Relaxed structures: Ir3Co11

The amount of Au in Ir3Co11 was varied, by putting it in place of one Co atom (site 5 of 6) in cells of 56 and 14 atoms. In each cell the atoms and the lattice relaxed.

Ir3Co11 (P-6m2), spin-polarized, relaxed in HSE06 (doubtful):
{"group": "P-6m2", "cell": {"a": 2.651, "c": 29.086}, "sites": [["Co", "1d", "1/3", "2/3", 0.5], ["Co", "2g", 0, 0, 0.2868], ["Co", "2g", 0, 0, 0.4262], ["Co", "2h", "1/3", "2/3", 0.073], ["Co", "2h", "1/3", "2/3", 0.2202], ["Co", "2h", "1/3", "2/3", 0.3597], ["Ir", "1a", 0, 0, 0], ["Ir", "2g", 0, 0, 0.1438]]}

Au substituting for Co (site 5 of 6) in Ir3Co11 (P-6m2), 2.27% Au, spin-polarized, relaxed in PBEsol:
{"group": "P3m1", "cell": {"a": 5.152, "c": 28.155}, "sites": [["Au", "1a", 0, 0, 0.4311], ["Co", "1a", 0, 0, 0.2911], ["Co", "1a", 0, 0, 0.5708], ["Co", "1a", 0, 0, 0.7081], ["Co", "1c", "2/3", "1/3", 0.0738], ["Co", "1c", "2/3", "1/3", 0.2226], ["Co", "1c", "2/3", "1/3", 0.3611], ["Co", "1c", "2/3", "1/3", 0.5011], ["Co", "1c", "2/3", "1/3", 0.6398], ["Co", "1c", "2/3", "1/3", 0.7763], ["Co", "1c", "2/3", "1/3", 0.9254], ["Co", "3d", 0.004, 0.502, 0.431], ["Co", "3d", 0.1666, 0.3332, 0.7762], ["Co", "3d", 0.1667, 0.3334, 0.9254], ["Co", "3d", 0.1667, 0.3335, 0.6394], ["Co", "3d", 0.1667, 0.3335, 0.0738], ["Co", "3d", 0.1668, 0.3336, 0.223], ["Co", "3d", 0.1719, 0.3438, 0.359], ["Co", "3d", 0.1719, 0.3439, 0.5032], ["Co", "3d", 0.5, 0.0001, 0.7082], ["Co", "3d", 0.501, 0.002, 0.2912], ["Co", "3d", 0.5011, 0.0021, 0.5708], ["Ir", "1a", 0, 0, 0.148], ["Ir", "1a", 0, 0, 0.8511], ["Ir", "1a", 0, 0, 0.9996], ["Ir", "3d", 0.0001, 0.5, 0.1481], ["Ir", "3d", 0.5, 0, 0.9996], ["Ir", "3d", 0.5, 0, 0.8511]]}

Au substituting for Co (site 5 of 6) in Ir3Co11 (P-6m2), 9.09% Au, spin-polarized, relaxed in PBEsol:
14
Lattice="2.6037 0 0 -1.3019 2.2549 0 0 0 28.4851" pbc="T T T"
Co 0 1.503 2.023
Ir 0 0 4.093
Co 0 1.503 6.178
Co 0 0 8.103
Co 0 1.503 9.973
Au 0 0 12.273
Co 0 1.503 14.574
Co 0 0 16.441
Co 0 1.503 18.381
Co 0 0 20.295
Co 0 1.503 22.202
Ir 0 0 24.296
Co 0 1.503 26.367
Ir 0 0 28.438

Au substituting for Co (site 5 of 6) in Ir3Co11 (P-6m2), 9.09% Au, spin-polarized, relaxed in HSE06 (doubtful):
14
Lattice="2.6902 0 0 -1.3451 2.3297 0 0 0 29.4319" pbc="T T T"
Co 0 1.553 2.075
Ir 0 0 4.121
Co 0 1.553 6.318
Co 0 0 8.285
Co 0 1.553 10.345
Au 0 0 12.692
Co 0 1.553 15.053
Co 0 0 16.952
Co 0 1.553 19.063
Co 0 0 20.987
Co 0 1.553 22.993
Ir 0 0 25.167
Co 0 1.553 27.271
Ir 0 0 29.417
